Relaxed structures: In3GaSe4

One point defect at a time was put into strained In3GaSe4: Se vacancy (site 1 of 4); In vacancy (site 3 of 3). The perfect cell has 32 atoms. Its lattice was held, and the atoms relaxed.

In3GaSe4 (Cm), under +1% of biaxial strain in the (10-10) plane, relaxed in rVV10:
{"group": "Cm", "cell": {"a": 7.03, "b": 4.005, "c": 16.642, "beta": 90.0}, "sites": [["Ga", "2a", 0.3336, 0, 0.9153], ["In", "2a", 0.0006, 0, 0.5863], ["In", "2a", 0.0009, 0, 0.416], ["In", "2a", 0.3345, 0, 0.0756], ["Se", "2a", 0.166, 0.5, 0.1554], ["Se", "2a", 0.1661, 0.5, 0.849], ["Se", "2a", 0.3324, 0, 0.6662], ["Se", "2a", 0.3326, 0, 0.3362]]}

A neutral Se vacancy (site 1 of 4) in In3GaSe4 (Cm), under +1% of biaxial strain in the (10-10) plane, 32-atom cell, relaxed in rVV10:
31
Lattice="-4.0052 -0.0001 7.0299 -4.0052 0.0001 -7.0299 -4.0052 -16.6421 0.0003" pbc="T T T"
Se -6.018 -5.612 -5.841
Se -8.01 -14.154 -4.766
Se -4.005 -2.613 -4.594
In -6.008 -9.752 -3.528
In -6.007 -6.926 -3.504
Se -8.01 -11.085 -2.351
Ga -8.01 -15.239 -2.346
Se -8.01 -5.599 -2.323
Se -4.005 -5.615 -2.31
In -4.005 -1.281 -2.255
Se -9.907 -13.993 -1.143
Se -6.114 -13.993 -1.143
Se -6.003 -2.647 -1.127
Se -2.007 -2.647 -1.127
In -8.01 -9.768 -0.004
In -4.005 -9.808 0.002
In -4.005 -6.965 0.01
In -8.01 -6.93 0.007
Ga -10.457 -15.477 0.721
Ga -5.563 -15.477 0.721
Se -9.997 -11.115 1.191
Se -6.024 -11.115 1.191
Se -5.997 -5.612 1.189
In -5.958 -1.411 1.226
In -2.052 -1.411 1.226
Se -4.005 -2.386 2.688
In -6.008 -9.752 3.502
In -6.008 -6.926 3.526
Ga -8.01 -14.792 4.346
Se -8.01 -11.105 4.671
In -4.005 -0.906 5.137
